Crystal record: Sm5Ni17Si8 (Amm2)

The starting structure is that of Ca5Ni17Ge8 (Amm2), with Ca replaced by Sm, and Ge replaced by Si.

Method
VASP relaxed the atoms and the lattice in PBE, with PBE PAW potentials (Si, Ni_pv, Sm_3), a 520 eV cutoff, Gaussian smearing of 0.1 eV and 7×3×3 k-points along the computed cell's own vectors. The spins are collinear and spin–orbit coupling is left out, so no moment has an orbital part. An atom's moment is the part within a sphere round it, so the atoms' moments needn't add up to the cell's.

Computing times, on virtual CPUs of a shared Intel Xeon server
Method | k-points | Work | Runs | Total CPU time
PBE (VASP) | 7×3×3 | 1 cell of 30 atoms, relaxed | 2 | 6.1 h
A total includes any relaxation, mostly from another method's geometry, and further runs for band edges, spin states, other properties or references, whose cells and meshes can differ.

The 4f electrons of Sm are frozen in the core, as in Sm³⁺, so no computed moment includes theirs. By Hund's rules the free ion has 0.71 μB, from spin and orbit together, and a crystal's field can lower that. The PBE formation energy is against the pure elements, each relaxed by the same method, and has no fitted corrections. In a test on known compounds, such values lay typically 0.05 eV per atom from measured enthalpies, and over 0.18 in one case of ten. It doesn't show whether the crystal is stable against other compounds.

Results
Property | Method and value
Net spin moment of the 30-atom cell, without the 4f electrons of Sm | PBE gives 0.00 μB
Formation energy | PBE gives −0.649 eV/atom
Volume | PBE gives 14.43 Å³ per atom

In PBE the state given has no atom with a moment of 0.1 μB or more, and no gap or one of under 0.1 eV. Its spins started with sizes of 1.5 μB on Ni. The crystal was relaxed from a start with parallel spins. No antiparallel start was tried, and one might keep its moments. The relaxation kept the symmetry of the atoms and their starting spins. Any distortions of under 0.02 Å were then averaged out.

Structure
The crystal is orthorhombic, Amm2 (No. 38), with a = 3.968 Å, b = 24.654 Å, c = 8.848 Å. These and the sites are of the conventional cell, and the computed one has 30 atoms.

Element | Site | Position | Spin moment in PBE, without the 4f electrons of Sm (μB)
Si | 4d | 0, 0.0851, 0.0717 | 0.00
Si | 4d | 0, 0.2605, 0.2168 | 0.00
Si | 4e | 1/2, 0.1382, 0.4510 | 0.00
Si | 2a | 0, 0, 0.4845 | 0.00
Si | 2b | 1/2, 0, 0.7607 | 0.00
Ni | 4d | 0, 0.1667, 0.2112 | 0.00
Ni | 4d | 0, 0.1973, 0.4748 | 0.00
Ni | 4d | 0, 0.0845, 0.3675 | 0.00
Ni | 4e | 1/2, 0.4333, 0.4430 | 0.00
Ni | 4e | 1/2, 0.1111, 0.2001 | 0.00
Ni | 4e | 1/2, 0.2148, 0.3023 | 0.00
Ni | 4e | 1/2, 0.3022, 0.1510 | 0.00
Ni | 4e | 1/2, 0.4508, 0.0247 | 0.00
Ni | 2a | 0, 0, 0.9307 | 0.00
Sm | 4d | 0, 0.3959, 0.2114 | 0.00
Sm | 4e | 1/2, 0.3051, 0.4868 | 0.00
Sm | 2b | 1/2, 0, 0.2160 | 0.00